Crystal record: Zr5CoSb9 (P4/n)

The starting structure is that of Zr5NiSb9 (P4/n), with Ni replaced by Co.

VASP relaxed the atoms and the lattice in PBE, with PBE PAW potentials (Co, Zr_sv, Sb), a 520 eV cutoff, Gaussian smearing of 0.1 eV and 3×3×3 k-points along the computed cell's own vectors. The spins are collinear and spin–orbit coupling is left out, so no moment has an orbital part. An atom's moment is the part within a sphere round it, so the atoms' moments needn't add up to the cell's.

Computing times, on virtual CPUs of a shared Intel Xeon server
Method | k-points | Work | Runs | Total CPU time
PBE (VASP) | 3×3×3 | 1 cell of 30 atoms, relaxed | 3 | 2.4 h
A total includes any relaxation, mostly from another method's geometry, and further runs for band edges, spin states, other properties or references, whose cells and meshes can differ.

The PBE formation energy is against the pure elements, each relaxed by the same method, and has no fitted corrections. In a test on known compounds, such values lay typically 0.05 eV per atom from measured enthalpies, and over 0.18 in one case of ten. It doesn't show whether the crystal is stable against other compounds.

The crystal is tetragonal (P4/n). Its 30-atom cell in extended XYZ format, in Å:
30
Lattice="8.9053 0 0 0 8.9053 0 0 0 8.7835" pbc="T T T"
Co 4.453 4.453 0
Co 0 0 0
Zr 4.453 0 2.24
Zr 0 4.453 6.543
Zr 2.663 5.361 2.323
Zr 6.242 3.545 2.323
Zr 7.116 0.908 6.461
Zr 1.79 7.997 6.461
Zr 3.545 2.663 6.461
Zr 5.361 6.242 6.461
Zr 7.997 7.116 2.323
Zr 0.908 1.79 2.323
Sb 6.874 5.212 0.001
Sb 2.031 3.693 0.001
Sb 2.421 0.76 8.783
Sb 6.484 8.146 8.783
Sb 3.693 6.874 8.783
Sb 5.212 2.031 8.783
Sb 8.146 2.421 0.001
Sb 0.76 6.484 0.001
Sb 0 4.453 3.422
Sb 4.453 0 5.362
Sb 1.771 8.025 3.357
Sb 7.134 0.88 3.357
Sb 6.224 3.573 5.427
Sb 2.681 5.333 5.427
Sb 0.88 1.771 5.427
Sb 8.025 7.134 5.427
Sb 5.333 6.224 3.357
Sb 3.573 2.681 3.357

Spin moments in μB, in the same order of atoms:
PBE: 0.00 0.00 0.00 0.00 0.00 0.00 0.00 0.00 0.00 0.00 0.00 0.00 0.00 0.00 0.00 0.00 0.00 0.00 0.00 0.00 0.00 0.00 0.00 0.00 0.00 0.00 0.00 0.00 0.00 0.00

Net spin moment of the 30-atom cell: PBE gives 0.00 μB
Formation energy: PBE gives −0.529 eV/atom
Volume: PBE gives 23.22 Å³ per atom

In PBE the state given has no atom with a moment of 0.1 μB or more, and no gap or one of under 0.1 eV. Its spins started with sizes of 2.5 μB on Co. The crystal was first relaxed from a start with parallel spins, and one other pattern of signs was then tried at that geometry. That ended with much the same moments as the first. An order that wasn't tried may lie lower. The relaxation kept the symmetry of the atoms and their starting spins. Any distortions of under 0.02 Å were then averaged out.